Computed properties of CaCdBiF (P4/nmm)

The starting structure is that of BaCdSbF (P4/nmm), with Sb replaced by Bi and Ba replaced by Ca.

The geometry is from r2SCAN (our DFT code, 500 eV cutoff) under symmetry constraints. Single-point runs followed with SCAN (VASP). Values from PBEsol (our DFT code) and the machine-learned potential PET-MAD-S 1.6 follow a separate relaxation.

Computing times, on virtual CPUs of a shared Intel Xeon (Granite Rapids) server
Method | k-points | One run
r2SCAN (our DFT code) | 9×9×4 | 62 s on 1 CPU
r2SCAN (VASP) | 9×9×4 | not given
PBEsol (our DFT code) | 9×9×4 | 34 s on 1 CPU
SCAN (VASP) | 9×9×4 | not given
HSEsol (VASP) | 5×5×2 | not given
PET-MAD-S 1.6 | n/a | under 1 s on 1 CPU
One run is the wall time to compute the 8-atom cell from scratch, at fixed geometry with those k-points, plus any analysis of its bands, orbitals and charges, which differs between methods.

Spin-orbit coupling is left out of the properties listed below, though the crystal holds Bi.

The crystal is tetragonal (P4/nmm). Its primitive cell in fractional coordinates:
a, b, c = 4.384, 4.384, 9.478 Å; α, β, γ = 90°, 90°, 90°
F 0.5 0.5 0.5
F 0 0 0.5
Ca 0 0.5 0.6148
Ca 0.5 0 0.3852
Cd 0.5 0.5 0
Cd 0 0 0
Bi 0 0.5 0.2121
Bi 0.5 0 0.7879

Property | Method and value
Band gap (eV) | r2SCAN gives 0.64, PBEsol gives 0.21, SCAN gives 0.32
Formation energy (eV/atom) | r2SCAN gives −1.769, PBEsol gives −1.610, PET-MAD-S 1.6 gives −1.762
Volume per atom (Å³) | r2SCAN gives 22.77, PBEsol gives 22.14, PET-MAD-S 1.6 gives 22.75
Bulk modulus (GPa) | PBEsol gives 47, PET-MAD-S 1.6 gives 47
Shear modulus (GPa) | PBEsol gives 19, PET-MAD-S 1.6 gives 20
Debye temperature from elasticity (K) | PBEsol gives 192, PET-MAD-S 1.6 gives 201
Highest phonon at Γ (cm⁻¹) | PBEsol gives 217, PET-MAD-S 1.6 gives 222

In r2SCAN the gap is indirect; the valence edge is mainly Bi p; the conduction edge is mainly Bi s and Bi p.

At 0 K, PBEsol finds no imaginary vibration at the zone centre.